Orthorhombic In4GaScN6 from first principles

This crystal was modelled from Ga5AlN6 (Pmm2; itself made from GaN by substitution) by replacing Al by Sc, then replacing 80% of the Ga by In in an ordered pattern.

Structure relaxed by HSE06 in the program VASP. Relaxed separately: r2SCAN (VASP) and the machine-learned potential MACE-MPA-0.

Computing times, on virtual CPUs of a shared Intel Xeon server
Method | k-points | One run
HSE06 (VASP) | 4×2×3 | 19 min on 16 CPUs
r2SCAN (VASP) | 8×3×6 | 2.6 min on 4 CPUs
MACE-MPA-0 | n/a | under 1 s on 1 CPU
One run is the wall time to compute the 12-atom cell from scratch, at fixed geometry with those k-points, plus any analysis of its bands, orbitals and charges, which differs between methods. Semilocal runs correct the energies, forces and stresses of HSE06 (VASP) for a coarse k-mesh, and a single run's time leaves them out.

The HSE06 k-mesh is coarse, which can put its gap about 0.1 eV off.

Property | HSE06 | r2SCAN | MACE-MPA-0
Band gap (eV) | 1.52 | 0.83 | n/a
Formation energy (eV/atom) | −0.347 | −0.477 | −0.304
Volume per atom (Å³) | 14.57 | 14.69 | 15.12
Bulk modulus (GPa) | n/a | n/a | 120

In HSE06 the gap is direct; the valence edge is mainly N p; the conduction edge is mainly N s and In s. The tight-binding model GFN1-xTB disagrees on the volume per atom, giving 13.33 Å³.

At 0 K, MACE-MPA-0 finds no imaginary vibration in a supercell of 48 atoms. Its HSE06 energy of mixing from Ga5ScN6 and In5ScN6 in the Pmm2 structure is +14 meV/atom.

The crystal is orthorhombic (Pmm2). Its primitive cell in JSON:
{"lattice_angstrom": [[3.4533, 0.0, 0.0], [0.0, 10.3865, 0.0], [0.0, 0.0, 4.875]], "species": ["N", "N", "N", "N", "N", "N", "Sc", "Ga", "In", "In", "In", "In"], "fractional": [[0.0, 0.1537, 0.7621], [0.5, 0.3343, 0.2627], [0.0, 0.5, 0.745], [0.5, 0.6657, 0.2627], [0.0, 0.8463, 0.7621], [0.5, 0.0, 0.2103], [0.5, 0.5, 0.5048], [0.0, 0.0, 0.9934], [0.5, 0.1594, 0.4976], [0.0, 0.3297, 0.0008], [0.0, 0.6703, 0.0008], [0.5, 0.8406, 0.4976]]}